Computed properties of Fe12Pt2SiGe (I4/mmm)

Fe12Pt2SiGe was derived from Fe6PtGe (P4/mmm; itself made from Mn3Ge by substitution) by replacing 50% of the Ge by Si in an ordered pattern.

We optimised the atoms and lattice with plane-wave PBE in Quantum ESPRESSO, keeping the symmetry. We then ran r2SCAN (VASP) on the result. For comparison we relaxed it with the machine-learned potential MACE-MPA-0.

Computing times, on virtual CPUs of a shared server
Method | k-points | One run
PBE (Quantum ESPRESSO) | 7×7×7 | 13 min on 16 CPUs
r2SCAN (VASP) | 7×7×7 | not given
MACE-MPA-0 | n/a | under 1 s on 1 CPU
One run is the wall time to compute the 16-atom cell from scratch, at fixed geometry with those k-points, plus any analysis of its bands, orbitals and charges, which differs between methods.

The spins were started parallel, and another order may lie lower.

The crystal is tetragonal (I4/mmm). Its primitive cell in POSCAR format:
Fe12Pt2SiGe
1.0
0 -3.7659 3.7659
0 -3.7659 -3.7659
6.9329 3.7659 0
Fe Si Ge Pt
12 1 1 2
Direct
0 0.5 0
0.5 0 0
0.8845 0.8845 0.2619
0.3774 0.3774 0.2619
0.3774 0.8845 0.2619
0.8845 0.3774 0.2619
0.25 0.75 0.5
0.75 0.25 0.5
0.1226 0.1226 0.7381
0.6155 0.6155 0.7381
0.6155 0.1226 0.7381
0.1226 0.6155 0.7381
0.25 0.25 0.5
0.75 0.75 0.5
0.9978 0.9978 0.9955
0.5022 0.5022 0.0045

Property | PBE | MACE-MPA-0 | r2SCAN
Formation energy (eV/atom) | −0.130 | −0.115 | n/a
Spin moment per atom (μB) | 1.82 | n/a | 2.04
Volume per atom (Å³) | 12.29 | 12.40 | n/a
Bulk modulus (GPa) | n/a | 162 | n/a

It has no band gap in PBE, and the states at the Fermi level are mainly Fe d.

At 0 K, MACE-MPA-0 finds no imaginary vibration in a supercell of 64 atoms.